Relaxed structures: PbAl2HfO6

In PbAl2HfO6, every Hf atom was replaced by Ti or Zr. Each began in the structure of PbAl2HfO6, and the atoms and the lattice relaxed within its symmetry.

PbAl2TiO6 (P4/mmm), unstable to distortion according to a learned potential, relaxed in r2SCAN (VASP):
{"group": "P4/mmm", "cell": {"a": 3.674, "c": 7.383}, "sites": [["Al", "2g", 0, 0, 0.2584], ["O", "1a", 0, 0, 0], ["O", "1b", 0, 0, 0.5], ["O", "4i", 0, 0.5, 0.2878], ["Pb", "1c", 0.5, 0.5, 0], ["Ti", "1d", 0.5, 0.5, 0.5]]}

PbAl2ZrO6 (P4/mmm), unstable to distortion according to a learned potential, relaxed in r2SCAN (VASP):
{"group": "P4/mmm", "cell": {"a": 3.694, "c": 7.453}, "sites": [["Al", "2g", 0, 0, 0.2559], ["O", "1a", 0, 0, 0], ["O", "1b", 0, 0, 0.5], ["O", "4i", 0, 0.5, 0.2851], ["Pb", "1c", 0.5, 0.5, 0], ["Zr", "1d", 0.5, 0.5, 0.5]]}

PbAl2TiO6 (P4/mmm), held on the lattice of PbAl2HfO6, relaxed in r2SCAN (VASP):
{"group": "P4/mmm", "cell": {"a": 3.685, "c": 7.431}, "sites": [["Al", "2g", 0, 0, 0.2591], ["O", "1a", 0, 0, 0], ["O", "1b", 0, 0, 0.5], ["O", "4i", 0, 0.5, 0.2882], ["Pb", "1c", 0.5, 0.5, 0], ["Ti", "1d", 0.5, 0.5, 0.5]]}

PbAl2TiO6 (P4/mmm), held on the lattice of PbAl2HfO6, relaxed in PBEsol (Quantum ESPRESSO):
{"group": "P4/mmm", "cell": {"a": 3.686, "c": 7.442}, "sites": [["Al", "2g", 0, 0, 0.2584], ["O", "1a", 0, 0, 0], ["O", "1b", 0, 0, 0.5], ["O", "4i", 0, 0.5, 0.289], ["Pb", "1c", 0.5, 0.5, 0], ["Ti", "1d", 0.5, 0.5, 0.5]]}
